Relaxed structures from a DFT study of interstitial Mo in In2O3 (Ia-3)

They can include metastable forms and reference structures, such as a clean host or a free molecule. Learned potentials proposed many of the starting structures, and made any amorphous part.

A periodic cell (In64MoO96, charge +3, atomic moments summing to 2.8 μB), relaxed in r2SCAN:
161
Lattice="-10.1568 -10.1568 0 -10.1568 0 -10.1568 0 -10.1568 -10.1568" pbc="T T T"
O -11.645 -11.568 -19.314
Mo -19.097 -19.098 -19.098
O -14.273 -13.823 -18.964
O -16.581 -16.215 -18.92
In -13.05 -15.255 -17.766
In -12.375 -10.167 -17.755
In -15.248 -12.704 -17.437
In -10.333 -7.454 -17.267
O -8.847 -9.189 -16.885
O -16.577 -14.29 -16.674
O -13.9 -11.137 -16.665
O -16.215 -18.921 -16.581
O -14.29 -16.674 -16.576
O -11.122 -11.562 -16.602
O -18.919 -16.581 -16.215
O -13.818 -13.899 -16.214
O -11.611 -8.79 -16.206
In -17.766 -13.05 -15.255
In -10.173 -10.165 -15.253
In -7.612 -7.952 -15.253
In -12.703 -17.438 -15.248
In -15.233 -15.234 -15.233
In -12.713 -12.365 -15.234
O -13.822 -18.964 -14.272
O -16.674 -16.577 -14.29
O -11.588 -13.899 -14.281
O -8.742 -11.493 -14.311
O -13.816 -8.838 -14.271
O -9.19 -8.733 -13.981
O -11.136 -16.666 -13.9
O -16.214 -13.819 -13.899
O -14.281 -11.588 -13.898
O -11.128 -6.515 -13.907
O -13.899 -16.214 -13.818
O -18.964 -14.273 -13.822
O -8.838 -14.272 -13.816
O -11.509 -11.127 -13.834
O -6.43 -9.191 -13.835
In -15.255 -17.766 -13.05
In -10.175 -12.697 -13.052
In -17.437 -15.249 -12.703
In -12.364 -15.235 -12.713
In -13.053 -10.175 -12.696
In -7.962 -10.174 -12.719
In -2.95 -10.166 -12.741
In -12.359 -5.09 -12.695
In -10.166 -17.756 -12.374
In -15.235 -12.714 -12.365
In -5.09 -12.695 -12.359
In -10.165 -7.631 -12.373
O -11.566 -19.315 -11.644
O -8.789 -16.205 -11.611
O -13.899 -14.282 -11.587
O -19.316 -11.642 -11.566
O -16.603 -11.123 -11.562
O -6.418 -11.138 -11.598
O -11.519 -9.19 -11.596
O -8.83 -6.054 -11.595
O -11.127 -13.835 -11.509
O -9.19 -11.597 -11.518
O -14.312 -8.742 -11.493
O -4.136 -8.738 -11.51
O -6.063 -6.51 -11.511
O -11.123 -3.627 -11.494
O -8.749 -8.83 -11.166
O -11.561 -16.603 -11.122
O -16.665 -13.9 -11.137
O -6.514 -13.907 -11.129
O -13.835 -11.51 -11.126
O -3.626 -11.495 -11.123
O -11.598 -6.419 -11.137
In -7.452 -17.267 -10.334
In -10.164 -15.253 -10.173
In -12.697 -13.053 -10.175
In -17.756 -12.375 -10.166
In -7.63 -12.373 -10.165
In -15.253 -10.174 -10.164
In -10.174 -10.175 -10.174
In -5.085 -10.171 -10.162
In -12.719 -7.963 -10.173
In -2.583 -7.944 -10.191
In -7.63 -7.293 -10.173
In -10.162 -5.086 -10.171
In -5.093 -5.091 -10.173
In -12.741 -2.951 -10.165
O -8.732 -13.981 -9.189
O -11.596 -11.519 -9.19
O -16.886 -8.847 -9.188
O -6.501 -8.83 -9.197
O -13.835 -6.431 -9.191
O -3.662 -6.425 -9.195
O -8.756 -3.682 -9.175
O -9.189 -16.888 -8.848
O -14.272 -13.816 -8.838
O -16.205 -11.611 -8.789
O -6.052 -11.596 -8.83
O -3.681 -9.175 -8.756
O -0.857 -8.813 -8.816
O -11.166 -8.75 -8.829
O -9.197 -6.501 -8.83
O -6.43 -6.056 -8.75
O -8.816 -0.859 -8.81
O -11.493 -14.312 -8.742
O -8.829 -11.166 -8.749
O -13.981 -9.19 -8.732
O -11.51 -4.137 -8.737
In -10.173 -12.719 -7.962
In -15.253 -7.613 -7.951
In -5.099 -7.626 -7.967
In -10.192 -2.584 -7.944
In -7.951 -15.253 -7.612
In -12.373 -10.166 -7.63
In -7.293 -10.173 -7.63
In -7.967 -5.099 -7.626
In -2.926 -5.069 -7.639
In -17.267 -10.335 -7.452
In -10.173 -7.631 -7.293
In -5.042 -2.596 -7.26
O -13.906 -11.13 -6.515
O -8.83 -9.198 -6.5
O -11.511 -6.064 -6.509
O -6.433 -4.124 -6.515
O -9.191 -13.835 -6.43
O -11.137 -11.598 -6.418
O -6.055 -8.751 -6.43
O -4.124 -6.514 -6.433
O -1.419 -5.946 -6.43
O -9.196 -3.663 -6.425
O -6.509 -11.512 -6.064
O -11.595 -8.831 -6.053
O -8.75 -6.431 -6.055
O -3.654 -3.753 -6.043
O -6.429 -1.42 -5.945
In -12.694 -12.36 -5.09
In -10.171 -10.163 -5.085
In -5.091 -10.174 -5.093
In -7.626 -7.967 -5.098
In -10.173 -5.094 -5.091
In -5.092 -5.093 -5.092
In -7.64 -2.927 -5.068
In -2.596 -7.26 -5.042
In -0.003 -5.048 -5.043
In -5.043 -0.003 -5.048
O -8.737 -11.51 -4.136
O -6.514 -6.433 -4.124
O -1.45 -3.747 -4.106
O -6.043 -3.654 -3.753
O -6.425 -9.196 -3.662
O -9.176 -8.757 -3.681
O -3.753 -6.043 -3.654
O -4.106 -1.45 -3.747
O -11.495 -11.123 -3.627
In -10.165 -12.741 -2.95
In -5.068 -7.64 -2.926
In -7.944 -10.192 -2.583
In -7.26 -5.042 -2.596
O -5.944 -6.429 -1.419
O -3.746 -4.106 -1.45
O -8.809 -8.815 -0.857
In -0.367 -0.366 -0.364
In -5.047 -5.043 -0.003

A periodic cell (In64MoO96, charge +5, atomic moments summing to 0.9 μB), relaxed in r2SCAN:
161
Lattice="-10.1568 -10.1568 0 -10.1568 0 -10.1568 0 -10.1568 -10.1568" pbc="T T T"
O -11.644 -11.589 -19.296
Mo -19.21 -19.215 -19.214
O -14.278 -13.83 -18.952
O -16.57 -16.224 -18.877
In -13.043 -15.252 -17.746
In -12.391 -10.189 -17.749
In -15.239 -12.693 -17.431
In -10.288 -7.438 -17.224
O -8.873 -9.187 -17.081
O -16.543 -14.274 -16.652
O -13.898 -11.136 -16.656
O -16.222 -18.875 -16.57
O -11.113 -11.558 -16.611
O -14.274 -16.651 -16.543
O -18.877 -16.57 -16.224
O -13.799 -13.886 -16.208
O -11.59 -8.794 -16.249
In -17.747 -13.043 -15.252
In -12.693 -17.431 -15.239
In -15.202 -15.202 -15.202
In -12.712 -12.361 -15.214
In -10.18 -10.173 -15.249
In -5.044 -10.155 -15.197
In -7.578 -7.906 -15.216
O -13.831 -18.952 -14.278
O -16.652 -16.544 -14.275
O -11.576 -13.891 -14.274
O -8.739 -11.486 -14.32
O -13.8 -8.832 -14.275
O -9.18 -8.724 -14.036
O -11.136 -16.655 -13.898
O -16.208 -13.8 -13.886
O -14.275 -11.576 -13.891
O -11.118 -6.519 -13.923
O -13.886 -16.208 -13.799
O -18.952 -14.279 -13.831
O -8.833 -14.275 -13.799
O -11.504 -11.12 -13.833
O -6.428 -9.177 -13.832
In -15.253 -17.747 -13.043
In -10.166 -12.694 -13.048
In -2.98 -10.157 -12.765
In -17.432 -15.24 -12.693
In -12.361 -15.214 -12.712
In -13.049 -10.166 -12.695
In -7.952 -10.178 -12.724
In -12.361 -5.088 -12.7
In -10.189 -17.748 -12.391
In -15.214 -12.713 -12.362
In -5.087 -12.7 -12.362
In -10.165 -7.628 -12.384
O -11.591 -19.293 -11.647
O -8.792 -16.251 -11.586
O -13.891 -14.275 -11.576
O -19.297 -11.644 -11.586
O -16.611 -11.114 -11.558
O -6.406 -11.15 -11.603
O -11.518 -9.18 -11.596
O -8.831 -6.049 -11.6
O -11.121 -13.831 -11.505
O -9.18 -11.596 -11.517
O -14.322 -8.739 -11.486
O -4.163 -8.749 -11.52
O -6.062 -6.504 -11.501
O -11.119 -3.591 -11.487
O -8.75 -8.829 -11.187
O -11.556 -16.61 -11.113
O -16.655 -13.899 -11.136
O -6.519 -13.922 -11.119
O -13.833 -11.505 -11.12
O -3.588 -11.486 -11.119
O -11.603 -6.407 -11.15
In -7.432 -17.227 -10.29
In -10.174 -15.247 -10.182
In -12.696 -13.048 -10.166
In -17.748 -12.392 -10.19
In -7.627 -12.385 -10.165
In -15.249 -10.181 -10.174
In -10.174 -10.174 -10.174
In -5.085 -10.184 -10.159
In -12.725 -7.953 -10.178
In -2.648 -7.915 -10.241
In -7.627 -7.297 -10.174
In -10.16 -5.085 -10.184
In -5.094 -5.084 -10.165
In -15.197 -5.044 -10.155
In -12.764 -2.978 -10.158
O -8.724 -14.039 -9.179
O -11.596 -11.518 -9.179
O -17.09 -8.873 -9.188
O -6.488 -8.833 -9.194
O -13.831 -6.427 -9.177
O -3.668 -6.414 -9.191
O -8.775 -3.631 -9.166
O -9.179 -17.1 -8.87
O -0.768 -8.867 -8.86
O -8.858 -0.762 -8.865
O -14.276 -13.799 -8.833
O -16.254 -11.586 -8.792
O -6.049 -11.6 -8.831
O -3.633 -9.166 -8.774
O -11.188 -8.75 -8.828
O -9.195 -6.487 -8.832
O -11.486 -14.322 -8.74
O -8.828 -11.189 -8.749
O -14.038 -9.179 -8.724
O -6.432 -6.051 -8.747
O -11.521 -4.162 -8.749
In -10.179 -12.725 -7.952
In -5.099 -7.619 -7.961
In -15.214 -7.575 -7.905
In -10.244 -2.649 -7.914
In -7.905 -15.216 -7.575
In -12.385 -10.165 -7.627
In -7.296 -10.175 -7.626
In -7.962 -5.099 -7.619
In -2.926 -5.06 -7.633
In -17.225 -10.285 -7.431
In -10.174 -7.627 -7.297
In -5.051 -2.59 -7.258
O -13.922 -11.119 -6.519
O -8.833 -9.196 -6.487
O -11.501 -6.062 -6.503
O -6.434 -4.113 -6.51
O -9.177 -13.832 -6.427
O -11.149 -11.603 -6.406
O -6.051 -8.747 -6.431
O -4.114 -6.51 -6.433
O -1.4 -5.944 -6.44
O -9.191 -3.669 -6.414
O -6.503 -11.502 -6.062
O -8.747 -6.432 -6.051
O -11.601 -8.831 -6.049
O -3.656 -3.747 -6.043
O -6.438 -1.4 -5.942
In -12.7 -12.362 -5.087
In -10.185 -10.16 -5.085
In -5.084 -10.165 -5.093
In -7.619 -7.962 -5.099
In -2.591 -7.258 -5.051
In -10.165 -5.094 -5.083
In -5.09 -5.09 -5.09
In -7.634 -2.926 -5.059
In -10.156 -15.198 -5.045
O -8.749 -11.52 -4.161
O -6.511 -6.433 -4.114
O -1.452 -3.752 -4.109
O -4.109 -1.452 -3.752
O -6.415 -9.191 -3.667
O -3.747 -6.043 -3.656
O -6.043 -3.656 -3.747
O -11.487 -11.119 -3.589
O -9.167 -8.774 -3.633
In -10.157 -12.765 -2.978
In -5.06 -7.634 -2.927
In -7.916 -10.242 -2.647
In -7.257 -5.05 -2.59
O -3.751 -4.109 -1.452
O -5.941 -6.438 -1.401
O -8.869 -8.858 -0.769
In -0.534 -0.528 -0.533

A periodic cell (In32MoO48, charge +6), relaxed in r2SCAN:
81
Lattice="0 0 -10.1568 0 10.1568 0 10.1568 0 0" pbc="T T T"
In 0.005 0 -10.083
In 7.586 2.198 -10.075
In 2.452 2.84 -10.081
In 7.698 7.358 -10.085
In 5.097 10.132 -10.067
In 5.028 5.178 -9.741
O 1.495 6.385 -9.256
O 3.656 1.341 -9.184
O 6.474 3.773 -9.117
O 8.749 8.861 -9.142
O 9.191 1.462 -8.789
O 6.14 6.604 -8.807
O 4.103 8.658 -8.846
O 6.432 0.961 -8.697
O 0.969 3.686 -8.732
O 3.686 4.062 -8.668
O 8.873 6.066 -8.721
O 1.352 9.176 -8.726
In 5.111 2.488 -7.954
In 0.018 7.666 -7.991
In 2.892 10.11 -7.656
In 8 0.015 -7.593
In 2.157 5.097 -7.585
In 7.363 5.085 -7.63
In 0.028 2.513 -7.254
In 5.1 7.675 -7.25
O 1.351 0.943 -6.531
O 8.85 4.083 -6.519
O 3.715 6.072 -6.481
O 0.977 6.542 -6.496
O 6.443 9.202 -6.514
O 4.155 1.406 -6.438
O 6.137 3.572 -6.363
O 9.212 8.71 -6.396
O 6.524 6.403 -6.082
O 8.804 1.324 -6.025
O 3.665 8.824 -6.034
O 1.514 3.798 -5.753
In 5.096 5.027 -5.331
In 9.875 5.388 -5.288
In 2.586 2.013 -5.208
In 5.136 0.018 -5.142
In 7.733 2.826 -5.092
In 2.47 7.345 -5.116
In 7.615 8.017 -5.105
In 0.017 10.145 -5.082
O 6.569 1.395 -4.094
O 1.435 8.89 -4.074
O 8.589 6.475 -4.049
O 3.7 3.933 -3.826
O 1.216 6.128 -3.793
O 6.064 8.814 -3.771
O 3.726 0.951 -3.698
O 1.046 1.693 -3.681
O 9.217 3.74 -3.712
O 4.193 6.472 -3.685
O 8.841 9.231 -3.652
In 1.571 4.121 -3.493
O 6.116 4.278 -3.405
In 5.101 2.281 -2.864
In 10.109 7.666 -2.839
In 2.141 0.046 -2.502
In 7.983 5.075 -2.505
In 7.338 10.151 -2.52
Mo 4.535 5.148 -2.4
In 5.077 7.95 -2.218
In 9.976 2.411 -2.037
O 6.129 5.902 -1.58
O 1.298 4.01 -1.436
O 3.679 9.199 -1.378
O 8.755 0.911 -1.311
O 6.034 1.359 -1.291
O 4.207 3.679 -1.32
O 9.077 6.505 -1.325
O 0.938 8.735 -1.323
O 3.728 6.242 -1.116
O 6.528 8.776 -0.954
O 1.388 1.315 -0.923
O 8.661 3.744 -0.93
In 0.007 5.088 -0.002
In 2.48 7.976 -0.008

A periodic cell (In32MoO48, charge +3, atomic moments summing to 2.7 μB), relaxed in r2SCAN:
81
Lattice="0 0 -10.1568 0 10.1568 0 10.1568 0 0" pbc="T T T"
In 0.018 0.05 -10.143
In 0.064 5.081 -10.136
O 3.652 1.362 -9.185
O 6.484 3.74 -9.226
O 1.482 6.418 -9.165
O 8.658 8.779 -9.061
O 9.197 1.461 -8.805
O 0.991 3.667 -8.793
O 6.179 6.59 -8.769
O 4.078 8.749 -8.84
O 1.354 9.241 -8.753
O 6.4 1.014 -8.732
O 3.777 4.157 -8.733
O 8.805 6.156 -8.621
In 5.035 2.552 -7.959
In 0.28 7.663 -7.902
In 2.89 0.048 -7.623
In 7.937 0.25 -7.565
In 7.339 4.814 -7.649
In 2.224 5.032 -7.582
Mo 7.638 7.611 -7.603
In 4.838 7.579 -7.304
In 0.077 2.524 -7.248
O 6.468 9.065 -6.584
O 1.338 0.924 -6.472
O 8.872 4.058 -6.472
O 3.763 5.999 -6.455
O 4.123 1.412 -6.411
O 6.073 3.614 -6.404
O 1.035 6.487 -6.366
O 9.09 8.637 -6.44
O 6.621 6.447 -6.146
O 8.782 1.33 -5.984
O 1.46 3.717 -6.022
O 3.632 8.821 -6.039
In 5.044 0.001 -5.064
In 5.101 5.032 -5.066
In 0.018 0 -5.015
In 2.549 2.178 -5.04
In 7.656 2.871 -5.017
In 0.049 5.047 -5.033
In 2.571 7.264 -5.004
In 7.592 7.917 -4.803
O 6.503 1.32 -4.141
O 3.674 3.726 -4.107
O 1.428 8.81 -4.09
O 8.767 6.382 -4.045
O 0.975 1.426 -3.709
O 9.216 3.637 -3.702
O 6.445 4.106 -3.654
O 4.175 6.488 -3.745
O 6.013 8.769 -3.73
O 3.742 0.962 -3.639
O 1.38 6.036 -3.622
O 8.836 9.181 -3.602
In 5.074 2.534 -2.887
In 0.065 7.596 -2.857
In 2.194 0.025 -2.517
In 7.281 0.062 -2.54
In 7.99 5.019 -2.51
In 2.921 5.057 -2.532
In 0.041 2.551 -2.161
In 5.048 7.639 -2.193
O 6.434 6.057 -1.451
O 8.828 0.973 -1.397
O 1.372 4.124 -1.407
O 3.734 9.201 -1.429
O 6.054 1.443 -1.348
O 4.138 3.658 -1.339
O 9.256 6.471 -1.318
O 0.939 8.75 -1.306
O 3.686 6.428 -0.958
O 6.505 8.856 -1.004
O 1.442 1.357 -0.943
O 8.767 3.759 -0.908
In 7.675 7.32 -0.245
In 5.064 0.034 -0.018
In 7.615 2.207 -0.035
In 2.566 2.905 -0.008
In 5.098 5.083 -0.033
In 2.543 7.973 -0.047

A periodic cell (In32MoO48, charge +6), relaxed in HSE06:
81
Lattice="0 0 -10.1568 0 10.1568 0 10.1568 0 0" pbc="T T T"
In 5.121 5.132 -10.138
In 7.555 7.166 -10.143
O 3.125 1.32 -9.157
O 6.482 3.746 -9.159
Mo 1.105 1.1 -9.053
O 1.398 6.406 -9.144
O 8.68 8.697 -9.129
O 1.248 9.438 -8.95
O 9.444 1.19 -8.906
O 6.413 1.007 -8.759
O 1.001 3.118 -8.826
O 8.821 5.939 -8.751
O 6.042 6.506 -8.784
O 4.053 8.762 -8.788
O 3.752 4.12 -8.686
In 5.136 2.612 -7.869
In 10.042 7.464 -7.879
In 7.253 5.095 -7.579
In 7.918 10.111 -7.592
In 2.286 5.13 -7.537
In 3.133 10.067 -7.418
In 5.125 7.593 -7.232
O 1.325 0.991 -7.016
In 10.075 2.727 -7.015
O 3.784 6.07 -6.463
O 6.412 9.2 -6.492
O 4.126 1.462 -6.406
O 6.076 3.687 -6.372
O 8.791 4.204 -6.417
O 0.998 6.477 -6.405
O 9.188 8.746 -6.423
O 8.764 1.361 -6.102
O 1.469 3.748 -6.03
O 6.53 6.436 -6.034
O 3.74 8.783 -5.945
In 2.577 7.245 -5.055
In 5.137 0.012 -5.036
In 2.617 2.279 -5.023
In 7.598 2.918 -5.031
In 0.018 5.116 -5.02
In 5.131 5.125 -5.025
In 7.608 7.951 -5.046
In 10.087 10.137 -5.043
O 1.406 8.813 -4.211
O 6.511 1.366 -4.114
O 3.692 3.777 -4.081
O 8.733 6.42 -4.104
O 3.751 0.991 -3.675
O 1.012 1.392 -3.742
O 9.205 3.659 -3.744
O 4.122 6.523 -3.714
O 6.053 8.728 -3.731
O 6.441 4.116 -3.626
O 1.371 6.036 -3.644
O 8.828 9.197 -3.584
In 0.013 7.551 -2.985
In 5.1 2.57 -2.905
In 2.278 10.035 -2.689
In 7.172 0.008 -2.602
In 2.924 5.119 -2.558
In 7.956 5.105 -2.55
In 10.115 2.558 -2.239
In 5.111 7.601 -2.2
O 8.701 1.022 -1.476
O 1.027 8.675 -1.452
O 4.211 3.734 -1.366
O 1.367 4.046 -1.387
O 6.425 6.047 -1.423
O 3.734 9.182 -1.404
O 5.943 1.399 -1.336
O 9.201 6.569 -1.33
O 8.752 3.729 -0.968
O 3.664 6.407 -0.95
O 6.575 8.822 -0.955
O 1.194 1.239 -0.711
In 9.578 9.574 -0.577
In 7.467 2.273 -0.116
In 2.738 3.133 -0.08
In 10.142 5.114 -0.074
In 2.564 7.912 -0.039
In 5.118 10.078 -0.013

A periodic cell (In32MoO48, charge +5, net moment 1 μB), relaxed in HSE06:
81
Lattice="0 0 -10.1568 0 10.1568 0 10.1568 0 0" pbc="T T T"
In 7.566 7.179 -10.152
In 5.119 5.124 -10.145
O 3.227 1.292 -9.177
O 6.483 3.74 -9.163
O 1.404 6.406 -9.146
O 8.685 8.713 -9.136
Mo 1.118 1.105 -9.043
O 9.407 1.271 -8.854
O 0.987 3.207 -8.852
O 1.302 9.408 -8.874
O 6.411 1.004 -8.753
O 6.049 6.499 -8.793
O 4.073 8.738 -8.786
O 3.747 4.11 -8.712
O 8.822 5.953 -8.747
In 5.112 2.594 -7.888
In 10.064 7.486 -7.894
In 2.269 5.104 -7.555
In 7.249 5.091 -7.587
In 7.923 10.127 -7.59
In 3.103 10.044 -7.426
In 5.125 7.587 -7.239
In 10.045 2.715 -7.052
O 1.299 0.973 -6.916
O 3.771 6.057 -6.476
O 6.415 9.197 -6.493
O 4.119 1.441 -6.408
O 6.062 3.675 -6.385
O 8.778 4.2 -6.419
O 0.994 6.477 -6.411
O 9.188 8.743 -6.431
O 8.739 1.362 -6.077
O 1.444 3.742 -6.041
O 6.523 6.431 -6.035
O 3.738 8.772 -5.948
In 2.568 7.243 -5.058
In 7.612 7.955 -5.056
In 10.116 10.143 -5.074
In 5.13 0.005 -5.037
In 2.597 2.261 -5.046
In 7.592 2.911 -5.031
In 0.011 5.113 -5.027
In 5.118 5.112 -5.038
O 1.411 8.816 -4.194
O 6.503 1.358 -4.106
O 3.678 3.765 -4.095
O 8.73 6.421 -4.103
O 3.744 0.987 -3.674
O 1.01 1.398 -3.742
O 9.202 3.659 -3.741
O 1.363 6.043 -3.652
O 4.122 6.517 -3.719
O 6.054 8.724 -3.729
O 6.436 4.116 -3.633
O 8.829 9.2 -3.608
In 0.004 7.561 -2.971
In 5.096 2.562 -2.909
In 2.26 10.061 -2.661
In 2.917 5.118 -2.565
In 7.184 10.155 -2.591
In 7.96 5.096 -2.545
In 10.131 2.561 -2.234
In 5.101 7.606 -2.196
O 8.717 1.017 -1.475
O 4.208 3.733 -1.38
O 1.369 4.071 -1.411
O 6.427 6.049 -1.427
O 1.019 8.679 -1.433
O 3.725 9.182 -1.406
O 5.96 1.405 -1.334
O 9.205 6.542 -1.328
O 8.75 3.72 -0.967
O 3.664 6.409 -0.954
O 6.548 8.824 -0.95
O 1.276 1.298 -0.749
In 9.647 9.649 -0.506
In 7.494 2.254 -0.09
In 2.729 3.094 -0.112
In 10.149 5.079 -0.044
In 2.567 7.915 -0.025
In 5.082 10.109 -0.007

A periodic cell (In32MoO48, charge +4, net moment 2 μB), relaxed in HSE06:
81
Lattice="0 0 -10.1568 0 10.1568 0 10.1568 0 0" pbc="T T T"
O 3.395 1.32 -9.203
O 6.484 3.738 -9.181
O 1.406 6.394 -9.162
O 8.673 8.711 -9.149
Mo 1.199 1.204 -9.017
O 1.313 9.378 -8.872
O 9.303 1.322 -8.821
O 1.018 3.227 -8.821
O 8.829 5.964 -8.752
O 6.057 6.503 -8.808
O 4.092 8.725 -8.794
O 6.402 0.997 -8.748
O 3.742 4.127 -8.745
In 5.089 2.571 -7.928
In 10.09 7.527 -7.924
In 2.248 5.089 -7.573
In 7.24 5.089 -7.609
In 7.942 10.15 -7.605
In 3.076 10.029 -7.464
In 5.125 7.59 -7.252
In 9.979 2.686 -7.075
O 1.308 1 -6.831
O 3.757 6.052 -6.495
O 6.424 9.2 -6.504
O 4.109 1.42 -6.423
O 6.04 3.664 -6.409
O 8.752 4.2 -6.423
O 0.987 6.486 -6.426
O 9.197 8.751 -6.443
O 1.4 3.742 -6.061
O 8.713 1.361 -6.029
O 6.513 6.428 -6.046
O 3.728 8.769 -5.969
In 5.121 0.004 -5.052
In 2.57 2.242 -5.086
In 5.099 5.101 -5.063
In 2.556 7.248 -5.072
In 7.613 7.964 -5.076
In 10.127 10.151 -5.085
In 7.572 2.914 -5.033
In 0 5.115 -5.043
O 1.413 8.821 -4.187
O 6.492 1.353 -4.107
O 3.657 3.754 -4.12
O 8.724 6.426 -4.114
O 3.735 0.986 -3.683
O 1.004 1.405 -3.741
O 9.196 3.662 -3.739
O 1.35 6.05 -3.659
O 4.116 6.518 -3.736
O 6.05 8.728 -3.739
O 6.424 4.122 -3.649
O 8.818 9.2 -3.641
In 10.146 7.582 -2.968
In 5.094 2.55 -2.921
In 2.912 5.126 -2.582
In 7.959 5.09 -2.552
In 2.244 10.084 -2.642
In 7.199 10.153 -2.584
In 10.136 2.555 -2.23
In 5.088 7.62 -2.204
O 8.742 1.001 -1.484
O 4.223 3.755 -1.417
O 1.382 4.074 -1.409
O 6.427 6.057 -1.442
O 0.999 8.687 -1.433
O 3.719 9.193 -1.414
O 5.994 1.424 -1.336
O 9.199 6.528 -1.347
O 8.764 3.722 -0.968
O 3.657 6.424 -0.965
O 6.524 8.825 -0.962
O 1.318 1.303 -0.779
In 9.727 9.734 -0.401
In 2.766 3.074 -0.152
In 10.15 5.09 -0.053
In 7.559 2.227 -0.039
In 5.123 5.133 -0.002
In 7.574 7.197 -0.015
In 2.558 7.94 -0.019
In 5.077 10.137 -0.013

A periodic cell (In32MoO48, charge +3, net moment 3 μB), relaxed in HSE06:
81
Lattice="0 0 -10.1568 0 10.1568 0 10.1568 0 0" pbc="T T T"
O 3.423 1.316 -9.183
O 6.486 3.732 -9.184
O 1.414 6.401 -9.171
O 8.678 8.739 -9.163
Mo 1.219 1.218 -8.945
O 9.293 1.343 -8.821
O 0.979 3.42 -8.847
O 3.739 4.107 -8.768
O 6.059 6.495 -8.815
O 4.119 8.714 -8.788
O 1.343 9.291 -8.815
O 6.404 0.992 -8.749
O 8.828 5.996 -8.742
In 5.066 2.553 -7.945
In 10.13 7.572 -7.943
In 7.947 0.001 -7.609
In 2.219 5.066 -7.608
In 7.244 5.084 -7.62
In 3.051 9.991 -7.46
In 5.124 7.574 -7.254
In 9.993 2.702 -7.112
O 1.317 0.978 -6.737
O 3.743 6.032 -6.513
O 6.426 9.194 -6.505
O 4.109 1.394 -6.424
O 6.033 3.65 -6.421
O 8.75 4.201 -6.424
O 0.979 6.486 -6.43
O 9.191 8.752 -6.441
O 1.396 3.739 -6.056
O 8.715 1.374 -6.045
O 6.512 6.417 -6.046
O 3.74 8.748 -5.961
In 10.144 0 -5.098
In 2.554 2.217 -5.097
In 5.086 5.085 -5.077
In 2.543 7.244 -5.078
In 7.619 7.96 -5.079
In 7.576 2.909 -5.04
In 0 5.114 -5.045
In 5.118 10.156 -5.049
O 1.422 8.827 -4.165
O 6.497 1.347 -4.104
O 3.65 3.741 -4.131
O 8.722 6.424 -4.109
O 0.991 1.414 -3.759
O 3.733 0.978 -3.677
O 9.195 3.657 -3.737
O 6.418 4.116 -3.652
O 1.348 6.059 -3.667
O 4.117 6.511 -3.745
O 6.054 8.721 -3.738
O 8.819 9.204 -3.649
In 10.145 7.59 -2.955
In 5.085 2.542 -2.92
In 2.91 5.123 -2.589
In 2.219 10.131 -2.59
In 7.208 10.145 -2.573
In 7.962 5.082 -2.544
In 0.002 2.554 -2.216
In 5.084 7.619 -2.202
O 8.742 0.998 -1.484
O 4.202 3.74 -1.415
O 1.375 4.119 -1.448
O 6.425 6.053 -1.441
O 0.998 8.681 -1.421
O 3.721 9.191 -1.41
O 5.997 1.421 -1.336
O 9.204 6.514 -1.344
O 8.752 3.72 -0.972
O 3.657 6.426 -0.969
O 6.514 8.819 -0.959
O 1.349 1.344 -0.869
In 9.795 9.797 -0.363
In 2.703 3.05 -0.172
In 7.572 2.219 -0.033
In 0 5.064 -0.021
In 5.114 5.118 -0.007
In 7.59 7.207 -0.018
In 2.553 7.946 -0.004
In 5.065 10.143 -0.006

A periodic cell (In32MoO48, charge +2, net moment 2 μB), relaxed in HSE06:
81
Lattice="0 0 -10.1568 0 10.1568 0 10.1568 0 0" pbc="T T T"
In 2.567 7.95 -10.153
In 5.074 10.149 -10.155
O 3.423 1.312 -9.177
O 6.494 3.742 -9.176
O 1.425 6.408 -9.161
O 8.681 8.748 -9.147
Mo 1.21 1.209 -8.954
O 9.289 1.361 -8.806
O 0.986 3.422 -8.849
O 3.749 4.113 -8.759
O 6.067 6.501 -8.807
O 4.131 8.718 -8.782
O 1.356 9.287 -8.801
O 6.409 1.002 -8.739
O 8.835 6.002 -8.735
In 5.074 2.562 -7.934
In 10.137 7.577 -7.932
In 7.951 0.009 -7.596
In 2.228 5.073 -7.601
In 7.253 5.091 -7.612
In 3.055 9.997 -7.451
In 5.132 7.583 -7.247
In 9.998 2.712 -7.107
O 1.313 0.985 -6.741
O 3.752 6.04 -6.503
O 6.432 9.201 -6.493
O 4.114 1.403 -6.415
O 6.04 3.659 -6.411
O 8.756 4.21 -6.414
O 0.987 6.493 -6.42
O 9.197 8.756 -6.429
O 8.719 1.38 -6.033
O 1.404 3.748 -6.049
O 6.519 6.426 -6.038
O 3.749 8.755 -5.952
In 10.15 0.008 -5.089
In 2.562 2.228 -5.089
In 5.095 5.094 -5.069
In 2.551 7.252 -5.071
In 7.627 7.969 -5.071
In 5.125 0.006 -5.04
In 7.584 2.916 -5.031
In 0.007 5.122 -5.038
O 1.429 8.835 -4.16
O 6.502 1.356 -4.096
O 3.66 3.751 -4.122
O 8.729 6.433 -4.101
O 1.002 1.424 -3.755
O 3.743 0.986 -3.669
O 9.202 3.67 -3.731
O 1.356 6.066 -3.661
O 4.125 6.518 -3.736
O 6.062 8.729 -3.729
O 6.427 4.124 -3.645
O 8.828 9.21 -3.637
In 5.092 2.55 -2.91
In 10.155 7.597 -2.947
In 2.917 5.131 -2.579
In 2.23 10.137 -2.584
In 7.216 10.155 -2.566
In 7.97 5.092 -2.536
In 0.01 2.566 -2.212
In 5.092 7.626 -2.193
O 8.749 1.014 -1.481
O 4.212 3.748 -1.407
O 1.381 4.13 -1.444
O 6.434 6.062 -1.434
O 1.015 8.681 -1.414
O 3.734 9.196 -1.406
O 6.003 1.428 -1.328
O 9.211 6.525 -1.335
O 8.757 3.733 -0.966
O 3.67 6.431 -0.961
O 6.526 8.828 -0.952
O 1.365 1.357 -0.876
In 9.791 9.79 -0.37
In 2.713 3.054 -0.166
In 7.578 2.23 -0.026
In 0.008 5.073 -0.014
In 5.123 5.124 0.001
In 7.597 7.215 -0.008
